Monoclinic In4O3 from first principles

The starting structure is that of Tl4O3 (P2_1/m), with Tl replaced by In.

PBE+D3(BJ): plane-wave DFT (VASP), gave the structure

Computing times, on virtual CPUs of a shared server
Method | k-points | One run
PBE+D3(BJ) (VASP) | 5×10×3 | 3.9 min on 4 CPUs
r2SCAN+rVV10 (VASP) | 5×10×3 | 4.7 min on 16 CPUs
One run is the wall time to compute the 14-atom cell from scratch, at fixed geometry with those k-points, plus any analysis of its bands, orbitals and charges, which differs between methods.

A machine-learned potential finds that this structure, once disturbed, distorts and gains at least 33 meV per atom. The density of states is a broadened average over interpolated bands, and can be 20% or more from the value at the Fermi level itself.

Method | Formation energy (eV/atom) | Volume per atom (Å³) | Density of states within 0.4 eV of E_F (states/eV per atom)
PBE+D3(BJ) | −1.019 | 17.21 | 0.08

It has no band gap in PBE+D3(BJ), and the states at the Fermi level are mainly In s, O p and In p.

The crystal is monoclinic, P21/m (No. 11), with a = 6.882 Å, b = 3.261 Å, c = 11.126 Å, β = 105.2°. Its sites are O 2e (0.372, 1/4, 0.5640), 2e (0.706, 1/4, 0.1982), 2e (0.042, 3/4, 0.3952); In 2e (0.818, 1/4, 0.3969), 2e (0.313, 1/4, 0.3587), 2e (0.430, 3/4, 0.1295), 2e (0.083, 1/4, 0.8715).